Relaxed structures: AlInO3

Films of AlInO3 with (10-10) faces were cut to different thicknesses. Each has the bulk's composition, and bare surfaces. Indices refer to the conventional cell of the ordered crystal (P63/mmc). The in-plane lattice was held at the bulk's, and all atoms relaxed.

The (10-10) surface of AlInO3 (P63/mmc), 5.7 Å film, relaxed in r2SCAN (VASP):
20
Lattice="3.253 0 0 0 11.8851 0 0 0 17.7435" pbc="T T F"
O 0 7.254 6.553
O 0 10.574 6.553
Al 0 8.914 7.147
O 1.627 2.971 7.289
In 1.627 6.181 7.463
In 1.627 11.647 7.463
Al 0 2.971 7.914
O 1.627 8.914 7.946
O 0 0.969 8.143
O 0 4.974 8.143
O 1.627 6.912 9.6
O 1.627 10.916 9.6
O 0 2.971 9.797
Al 1.627 8.914 9.83
In 0 0.238 10.28
In 0 5.704 10.28
O 0 8.914 10.455
Al 1.627 2.971 10.596
O 1.627 1.312 11.191
O 1.627 4.631 11.191

The (10-10) surface of AlInO3 (P63/mmc), 5.7 Å film, relaxed in PBE (VASP):
20
Lattice="3.2864 0 0 0 12.0281 0 0 0 17.7435" pbc="T T F"
O 0 7.353 6.524
O 0 10.689 6.524
Al 0 9.021 7.142
O 1.643 3.007 7.272
In 1.643 6.269 7.452
In 1.643 11.773 7.452
Al 0 3.007 7.892
O 1.643 9.021 7.951
O 0 0.974 8.119
O 0 5.04 8.119
O 1.643 6.988 9.625
O 1.643 11.054 9.625
O 0 3.007 9.792
Al 1.643 9.021 9.852
In 0 0.255 10.292
In 0 5.759 10.292
O 0 9.021 10.471
Al 1.643 3.007 10.601
O 1.643 1.339 11.219
O 1.643 4.675 11.219

The (10-10) surface of AlInO3 (P63/mmc), 8.5 Å film, relaxed in r2SCAN (VASP):
30
Lattice="3.253 0 0 0 11.8851 0 0 0 20.5896" pbc="T T F"
O 0 7.21 6.469
O 0 10.618 6.469
Al 0 8.914 6.962
In 1.627 6.136 7.428
In 1.627 11.691 7.428
O 1.627 2.971 7.56
O 1.627 8.914 7.776
O 0 0.931 8.237
Al 0 2.971 8.199
O 0 5.011 8.237
O 1.627 7.063 9.461
O 1.627 10.765 9.461
Al 1.627 8.914 9.66
O 0 2.971 10.084
In 0 0 10.295
In 0 5.943 10.295
O 0 8.914 10.505
Al 1.627 2.971 10.929
O 1.627 1.12 11.129
O 1.627 4.822 11.129
O 0 6.874 12.353
Al 0 8.914 12.391
O 0 10.954 12.353
O 1.627 2.971 12.813
O 1.627 8.914 13.03
In 1.627 0.194 13.161
In 1.627 5.749 13.161
Al 0 2.971 13.628
O 0 1.267 14.121
O 0 4.676 14.121

The (10-10) surface of AlInO3 (P63/mmc), 8.5 Å film, relaxed in PBE (VASP):
30
Lattice="3.2864 0 0 0 12.0281 0 0 0 20.5896" pbc="T T F"
O 0 7.309 6.415
O 0 10.733 6.415
Al 0 9.021 6.931
In 1.643 6.23 7.396
In 1.643 11.812 7.396
O 1.643 3.007 7.544
O 1.643 9.021 7.759
O 0 0.93 8.199
Al 0 3.007 8.173
O 0 5.084 8.199
O 1.643 7.151 9.461
O 1.643 10.891 9.461
Al 1.643 9.021 9.665
O 0 3.007 10.074
In 0 0 10.295
In 0 6.014 10.295
O 0 9.021 10.516
Al 1.643 3.007 10.925
O 1.643 1.137 11.129
O 1.643 4.877 11.129
O 0 6.944 12.39
Al 0 9.021 12.417
O 0 11.098 12.39
O 1.643 3.007 12.831
O 1.643 9.021 13.045
In 1.643 0.216 13.193
In 1.643 5.798 13.193
Al 0 3.007 13.659
O 0 1.295 14.175
O 0 4.719 14.175

The (10-10) surface of AlInO3 (P63/mmc), 11.4 Å film, relaxed in r2SCAN (VASP):
40
Lattice="3.253 0 0 0 11.8851 0 0 0 23.4357" pbc="T T F"
O 0 7.199 6.459
O 0 10.629 6.459
Al 0 8.914 6.926
In 1.627 6.128 7.43
In 1.627 11.7 7.43
O 1.627 2.971 7.653
O 1.627 8.914 7.736
O 0 0.939 8.251
Al 0 2.971 8.291
O 0 5.004 8.251
O 1.627 7.055 9.44
O 1.627 10.772 9.44
Al 1.627 8.914 9.6
O 0 2.971 10.196
In 0 0.034 10.284
In 0 5.908 10.284
O 0 8.914 10.456
Al 1.627 2.971 11.097
O 1.627 1.092 11.205
O 1.627 4.851 11.205
O 0 7.034 12.231
O 0 10.793 12.231
Al 0 8.914 12.339
O 1.627 2.971 12.98
In 1.627 5.977 13.151
O 1.627 8.914 13.24
In 1.627 11.851 13.151
Al 0 2.971 13.836
O 0 1.113 13.996
O 0 4.83 13.996
Al 1.627 8.914 15.145
O 1.627 6.881 15.185
O 1.627 10.947 15.185
O 0 2.971 15.699
O 0 8.914 15.783
In 0 0.185 16.006
In 0 5.757 16.006
Al 1.627 2.971 16.51
O 1.627 1.256 16.977
O 1.627 4.686 16.977

The (10-10) surface of AlInO3 (P63/mmc), 11.4 Å film, relaxed in PBE (VASP):
40
Lattice="3.2864 0 0 0 12.0281 0 0 0 23.4357" pbc="T T F"
O 0 7.298 6.388
O 0 10.744 6.388
Al 0 9.021 6.878
In 1.643 6.222 7.383
In 1.643 11.82 7.383
O 1.643 3.007 7.637
O 1.643 9.021 7.702
O 0 0.937 8.198
O 0 5.077 8.198
Al 0 3.007 8.261
O 1.643 7.145 9.422
O 1.643 10.898 9.422
Al 1.643 9.021 9.586
O 0 3.007 10.18
In 0 0.032 10.267
In 0 5.982 10.267
O 0 9.021 10.452
Al 1.643 3.007 11.084
O 1.643 1.104 11.192
O 1.643 4.91 11.192
O 0 7.118 12.243
O 0 10.924 12.243
Al 0 9.021 12.352
O 1.643 3.007 12.984
In 1.643 6.046 13.169
In 1.643 11.996 13.169
O 1.643 9.021 13.256
Al 0 3.007 13.849
O 0 1.13 14.014
O 0 4.884 14.014
O 1.643 6.951 15.238
Al 1.643 9.021 15.175
O 1.643 11.091 15.238
O 0 3.007 15.734
O 0 9.021 15.798
In 0 0.208 16.053
In 0 5.806 16.053
Al 1.643 3.007 16.558
O 1.643 1.284 17.048
O 1.643 4.73 17.048
